Computed properties of Pt5Ag6 (C2/m)

The starting structure is a calculated one from the Alexandria database (agm003208204).

Method
We optimised the atoms and lattice with plane-wave r2SCAN in our DFT code, keeping the symmetry. We then ran the hybrid HSE06 (our DFT code) on the result. For comparison we relaxed it with PBEsol (our DFT code) and the machine-learned potential PET-OMAD-S.

Computing times, on virtual CPUs of a shared Intel Xeon server
Method | k-points | One run
r2SCAN (our DFT code) | 11×5×11 | 2.6 min on 4 CPUs
r2SCAN (VASP) | 11×5×11 | not given
PBEsol (our DFT code) | 11×5×11 | 3.8 min on 2 CPUs
MS1 (VASP) | 11×5×11 | not given
r2SCAN+SOC (our DFT code) | 11×5×11 | 3 min on 16 CPUs
HSE06 (our DFT code) | 10×5×10 | 3.1 min on 16 CPUs
HSE12 (our DFT code) | 10×5×10 | 2.8 min on 16 CPUs
PET-OMAD-S | n/a | under 1 s on 1 CPU
One run is the wall time to compute the 11-atom cell from scratch, at fixed geometry with those k-points, plus any analysis of its bands, orbitals and charges, which differs between methods.

HSE06 tends to make a metal's bands too wide and its moments too large, so a GGA is often nearer to measurement. The density of states is a broadened average over interpolated bands, and can be 20% or more from the value at the Fermi level itself.

Properties
Property | r2SCAN | HSE06 | PBEsol | PET-OMAD-S
Formation energy (eV/atom) | −0.035 | n/a | −0.001 | 0.018
Volume per atom (Å³) | 16.25 | n/a | 15.79 | 15.79
Bulk modulus (GPa) | n/a | n/a | 181 | 168
Density of states within 0.4 eV of E_F (states/eV per atom) | 0.47 | 0.36 | 0.53 | n/a
Shear modulus (GPa) | n/a | n/a | 55 | 52
Debye temperature from elasticity (K) | n/a | n/a | 252 | 244
Highest phonon at Γ (cm⁻¹) | n/a | n/a | 190 | 187

It has no band gap in r2SCAN, and the states at the Fermi level are mainly Pt d. It has none in HSE06 or HSE12 either.

Stability
At 0 K, PBEsol finds no imaginary vibration at the zone centre.

Structure
data_Pt5Ag6
_symmetry_space_group_name_H-M 'C2/m'
_symmetry_Int_Tables_number 12
_cell_length_a 18.961
_cell_length_b 2.802
_cell_length_c 6.94
_cell_angle_alpha 90
_cell_angle_beta 104.22
_cell_angle_gamma 90
loop_
_atom_site_label
_atom_site_fract_x
_atom_site_fract_y
_atom_site_fract_z
Ag1 0.0933 0 0.7187
Ag2 0.1816 0 0.4586
Ag3 0.6354 0 0.0911
Pt1 0 0 0
Pt2 0.2702 0 0.1726
Pt3 0.5396 0 0.3481